Relaxed structures: Ga5P4As

Films of Ga5P4As with (100) faces were cut to different thicknesses. Each has the bulk's composition, and bare surfaces. Indices refer to the conventional cell of the ordered crystal (I-4m2). On the cubic axes of the simpler crystal in which P and As aren't told apart, (100) is of the type {110}. The in-plane lattice was held at the bulk's, and all atoms relaxed.

Ga5P4As (I-4m2), relaxed in HSE06 (VASP):
{"group": "I-4m2", "cell": {"a": 3.892, "c": 27.508}, "sites": [["As", "2d", 0, 0.5, 0.75], ["Ga", "2a", 0, 0, 0], ["Ga", "4e", 0, 0, 0.1972], ["Ga", "4e", 0, 0, 0.4014], ["P", "4f", 0, 0.5, 0.1479], ["P", "4f", 0, 0.5, 0.5493]]}

The (100) surface of Ga5P4As (I-4m2), 3.9 Å film, relaxed in HSE06 (VASP):
20
Lattice="3.8902 0 0 0 27.4971 0 0 0 14.9379" pbc="T T F"
As 0 20.389 5.852
P 0 4.109 6.365
P 0 15.001 6.432
P 0 25.869 6.433
P 0 9.223 6.453
Ga 1.945 19.428 6.908
Ga 1.945 3.085 7.147
Ga 1.945 14.009 7.229
Ga 1.945 24.893 7.25
Ga 1.945 8.354 7.409
Ga 0 22.102 7.529
Ga 0 0.261 7.709
Ga 0 11.144 7.688
Ga 0 16.834 7.791
Ga 0 5.68 8.03
P 1.945 1.252 8.506
P 1.945 12.121 8.505
P 1.945 22.972 8.485
P 1.945 17.857 8.573
As 1.945 6.64 9.086

The (100) surface of Ga5P4As (I-4m2), 3.9 Å film, relaxed in PBEsol (VASP):
20
Lattice="3.8758 0 0 0 27.3847 0 0 0 14.9379" pbc="T T F"
As 0 20.273 5.884
P 0 4.083 6.292
P 0 9.164 6.418
P 0 14.978 6.419
P 0 25.761 6.485
Ga 1.938 19.342 6.982
Ga 1.938 3.086 7.118
Ga 1.938 13.98 7.214
Ga 1.938 24.792 7.314
Ga 1.938 8.311 7.395
Ga 0 22.003 7.543
Ga 0 11.1 7.624
Ga 0 0.287 7.724
Ga 0 16.778 7.82
Ga 0 5.65 7.956
P 1.938 1.286 8.518
P 1.938 12.069 8.453
P 1.938 22.856 8.52
P 1.938 17.775 8.646
As 1.938 6.58 9.054

The (100) surface of Ga5P4As (I-4m2), 3.9 Å film, relaxed in r2SCAN (VASP):
20
Lattice="3.8852 0 0 0 27.4527 0 0 0 14.9379" pbc="T T F"
As 0 20.338 5.861
P 0 4.108 6.343
P 0 14.998 6.447
P 0 9.194 6.46
P 0 25.827 6.469
Ga 1.943 19.389 6.922
Ga 1.943 3.086 7.119
Ga 1.943 14.001 7.225
Ga 1.943 24.855 7.278
Ga 1.943 8.332 7.413
Ga 0 22.058 7.524
Ga 0 0.274 7.713
Ga 0 11.128 7.66
Ga 0 16.813 7.819
Ga 0 5.662 8.016
P 1.943 1.271 8.491
P 1.943 12.1 8.469
P 1.943 22.92 8.478
P 1.943 17.834 8.595
As 1.943 6.612 9.077

The (100) surface of Ga5P4As (I-4m2), 5.8 Å film, relaxed in HSE06 (VASP):
30
Lattice="3.8902 0 0 0 27.4971 0 0 0 16.8758" pbc="T T F"
As 0 20.65 6.199
P 0 4.054 6.309
P 0 9.703 6.308
P 0 15.134 6.31
P 0 26.109 6.311
Ga 1.945 2.89 6.842
Ga 1.945 8.528 6.815
Ga 1.945 13.972 6.843
Ga 1.945 19.398 6.833
Ga 1.945 24.947 6.847
P 1.945 1.148 8.438
Ga 0 5.191 8.438
As 1.945 6.688 8.438
Ga 0 10.841 8.438
P 1.945 12.229 8.438
Ga 0 16.28 8.438
P 1.945 17.671 8.438
Ga 0 21.806 8.438
P 1.945 23.2 8.438
Ga 0 27.256 8.438
Ga 1.945 2.89 10.034
Ga 1.945 13.972 10.033
Ga 1.945 19.398 10.043
Ga 1.945 24.947 10.029
Ga 1.945 8.528 10.06
P 0 4.054 10.567
P 0 9.703 10.568
P 0 15.134 10.565
P 0 26.109 10.565
As 0 20.65 10.677

The (100) surface of Ga5P4As (I-4m2), 5.8 Å film, relaxed in PBEsol (VASP):
30
Lattice="3.8758 0 0 0 27.3847 0 0 0 16.8758" pbc="T T F"
As 0 20.578 6.193
P 0 4.039 6.302
P 0 9.678 6.304
P 0 15.085 6.305
P 0 26.013 6.305
Ga 1.938 8.502 6.833
Ga 1.938 19.323 6.849
Ga 1.938 2.874 6.856
Ga 1.938 13.922 6.859
Ga 1.938 24.851 6.863
P 1.938 1.128 8.438
Ga 0 5.138 8.438
As 1.938 6.647 8.438
Ga 0 10.784 8.438
P 1.938 12.172 8.438
Ga 0 16.198 8.438
P 1.938 17.59 8.438
Ga 0 21.701 8.438
P 1.938 23.097 8.438
Ga 0 27.124 8.438
Ga 1.938 2.874 10.02
Ga 1.938 8.502 10.043
Ga 1.938 13.922 10.016
Ga 1.938 19.323 10.027
Ga 1.938 24.851 10.013
P 0 4.039 10.574
P 0 9.678 10.572
P 0 15.085 10.571
P 0 26.013 10.571
As 0 20.578 10.683

The (100) surface of Ga5P4As (I-4m2), 5.8 Å film, relaxed in r2SCAN (VASP):
30
Lattice="3.8852 0 0 0 27.4527 0 0 0 16.8758" pbc="T T F"
As 0 20.608 6.201
P 0 4.051 6.311
P 0 9.698 6.311
P 0 15.109 6.311
P 0 26.064 6.317
Ga 1.943 2.887 6.841
Ga 1.943 8.527 6.818
Ga 1.943 13.948 6.84
Ga 1.943 19.357 6.832
Ga 1.943 24.904 6.852
P 1.943 1.149 8.438
Ga 0 5.183 8.438
As 1.943 6.683 8.438
Ga 0 10.83 8.438
P 1.943 12.213 8.438
Ga 0 16.246 8.438
P 1.943 17.635 8.438
Ga 0 21.763 8.438
P 1.943 23.156 8.438
Ga 0 27.214 8.438
Ga 1.943 2.887 10.034
Ga 1.943 13.948 10.036
Ga 1.943 19.357 10.043
Ga 1.943 24.904 10.024
Ga 1.943 8.527 10.058
P 0 4.051 10.565
P 0 9.698 10.565
P 0 15.109 10.565
P 0 26.064 10.559
As 0 20.608 10.675

The (100) surface of Ga5P4As (I-4m2), 7.8 Å film, relaxed in HSE06 (VASP):
40
Lattice="3.8902 0 0 0 27.4971 0 0 0 18.8137" pbc="T T F"
P 0 4.032 6.204
P 0 9.758 6.246
As 0 20.623 6.242
P 0 26.084 6.299
P 0 15.161 6.356
Ga 1.945 8.615 6.826
Ga 1.945 2.929 6.863
Ga 1.945 14.036 6.974
Ga 1.945 19.44 7.015
Ga 1.945 24.982 6.959
Ga 0 5.296 8.206
Ga 0 10.917 8.315
Ga 0 27.353 8.3
P 1.945 1.217 8.435
As 1.945 6.758 8.368
Ga 0 16.362 8.4
Ga 0 21.899 8.361
P 1.945 12.274 8.493
P 1.945 23.262 8.525
P 1.945 17.721 8.583
P 0 3.973 10.231
P 0 9.514 10.289
P 0 26.023 10.321
Ga 1.945 2.613 10.413
P 0 14.966 10.378
As 0 20.507 10.446
Ga 1.945 8.151 10.452
Ga 1.945 13.605 10.513
Ga 1.945 24.666 10.499
Ga 1.945 19.044 10.607
Ga 0 0.287 11.839
Ga 0 5.691 11.799
Ga 0 11.234 11.855
Ga 0 16.678 11.951
Ga 0 22.363 11.988
P 1.945 1.412 12.457
P 1.945 12.335 12.515
As 1.945 6.874 12.571
P 1.945 17.78 12.61
P 1.945 23.507 12.567

The (100) surface of Ga5P4As (I-4m2), 7.8 Å film, relaxed in PBEsol (VASP):
40
Lattice="3.8758 0 0 0 27.3847 0 0 0 18.8137" pbc="T T F"
P 0 4.026 6.228
As 0 20.553 6.219
P 0 9.717 6.258
P 0 15.088 6.338
P 0 26.009 6.307
Ga 1.938 2.927 6.906
Ga 1.938 8.578 6.862
Ga 1.938 13.97 6.984
Ga 1.938 19.373 7.015
Ga 1.938 24.908 6.981
Ga 0 5.256 8.243
Ga 0 10.857 8.329
Ga 0 21.808 8.345
Ga 0 27.241 8.323
As 1.938 6.721 8.399
Ga 0 16.283 8.378
P 1.938 1.211 8.465
P 1.938 12.21 8.495
P 1.938 23.166 8.515
P 1.938 17.638 8.557
P 0 3.946 10.257
P 0 9.473 10.299
P 0 14.904 10.349
P 0 25.902 10.319
Ga 1.938 2.59 10.435
As 0 20.413 10.415
Ga 1.938 8.116 10.468
Ga 1.938 13.549 10.49
Ga 1.938 24.549 10.485
Ga 1.938 18.948 10.571
Ga 0 0.278 11.829
Ga 0 5.68 11.799
Ga 0 11.215 11.832
Ga 0 16.62 11.907
Ga 0 22.271 11.951
P 1.938 1.395 12.476
P 1.938 12.317 12.507
As 1.938 6.861 12.595
P 1.938 17.718 12.586
P 1.938 23.409 12.555

The (100) surface of Ga5P4As (I-4m2), 7.8 Å film, relaxed in r2SCAN (VASP):
40
Lattice="3.8852 0 0 0 27.4527 0 0 0 18.8137" pbc="T T F"
P 0 4.034 6.224
As 0 20.592 6.245
P 0 9.746 6.257
P 0 26.046 6.305
P 0 15.134 6.357
Ga 1.943 8.602 6.826
Ga 1.943 2.933 6.877
Ga 1.943 14.008 6.969
Ga 1.943 19.406 7.008
Ga 1.943 24.942 6.955
Ga 0 5.289 8.226
Ga 0 10.897 8.326
Ga 0 27.306 8.308
P 1.943 1.213 8.436
As 1.943 6.75 8.369
Ga 0 16.328 8.401
Ga 0 21.864 8.363
P 1.943 12.252 8.49
P 1.943 23.224 8.517
P 1.943 17.688 8.571
P 0 3.962 10.243
P 0 9.497 10.297
P 0 25.978 10.324
Ga 1.943 2.602 10.413
P 0 14.939 10.377
As 0 20.476 10.444
Ga 1.943 8.138 10.451
Ga 1.943 13.58 10.506
Ga 1.943 24.623 10.487
Ga 1.943 19.015 10.587
Ga 0 0.282 11.845
Ga 0 5.68 11.805
Ga 0 11.216 11.859
Ga 0 16.659 11.936
Ga 0 22.329 11.988
P 1.943 1.407 12.457
P 1.943 12.319 12.509
As 1.943 6.865 12.569
P 1.943 17.76 12.589
P 1.943 23.472 12.557
